Orthorhombic W2CSi from first principles

The starting structure is that of WC (P-6m2), with 1/2 of the C replaced by Si in one ordered arrangement.

The geometry is from r2SCAN (our DFT code, 500 eV cutoff) under symmetry constraints. Values from PBEsol (our DFT code) follow a separate relaxation.

Computing times, on virtual CPUs of a shared Intel Xeon (Granite Rapids) server
Method | k-points | One run
r2SCAN (our DFT code) | 14×14×7 | 3.1 min on 1 CPU
r2SCAN (VASP) | 14×14×7 | not given
PBEsol (our DFT code) | 14×14×7 | 55 s on 1 CPU
SCAN (VASP) | 14×14×7 | not given
One run is the wall time to compute the 4-atom cell from scratch, at fixed geometry with those k-points, plus any analysis of its bands, orbitals and charges, which differs between methods.

The formation energy's elemental references include diamond-cubic C. The plasma energy is the unscreened one, from the bands' slopes on the Fermi surface, which was sampled on a fine grid of its own, and not on the k-mesh. It is not the plasmon's energy, which is shifted by transitions between bands. Among metals that have been measured, Drude fits to optical data mostly come within 10% of such values for simple and noble metals. They are up to about 40% lower for transition metals and their compounds, and lower still for strongly correlated ones. The mean over directions is a root mean square. Spin-orbit coupling can matter with W: in tests on metals with 5d elements, it lowered the plasma energy by 5% typically and 17% at most. The product ρλ of resistivity and mean free path follows from the Fermi surface alone, which was sampled on a fine grid of its own, and not on the k-mesh. It assumes one mean free path λ for all electrons, and gives neither ρ nor λ by itself. The smaller it is, the less resistivity a thin film's or wire's surfaces add. As a guide to real films it is rough: among metals that have been measured, fits to resistivity against thickness match it for some, and are larger for most, at times tenfold. The mean over directions is a harmonic one. Spin-orbit coupling can matter with W: in tests on W and Pt, it raised ρλ by 10 to 25%.

The crystal is orthorhombic (Pmm2). Its primitive cell in extended XYZ format, in Å:
4
Lattice="2.8381 0 0 0 3.0069 0 0 0 6.1275" pbc="T T T"
C 1.419 0 4.083
Si 1.419 1.503 1.156
W 0 0 5.725
W 0 1.503 3.334

At 0 K, PBEsol finds an imaginary vibration in a supercell of 72 atoms, which may only come from too few k-points. In r2SCAN it is unstable against its elements.

Property | r2SCAN | PBEsol
Formation energy (eV/atom) | 0.127 | 0.056
Volume per atom (Å³) | 13.07 | 12.91
Drude plasma energy (mean over directions), in eV | 3.74 | 3.85
Resistivity times mean free path, ρλ (mean over directions), in 10⁻¹⁶ Ω m² | 14.9 | 14.0

It has no band gap in r2SCAN, and the states at the Fermi level are mainly W d.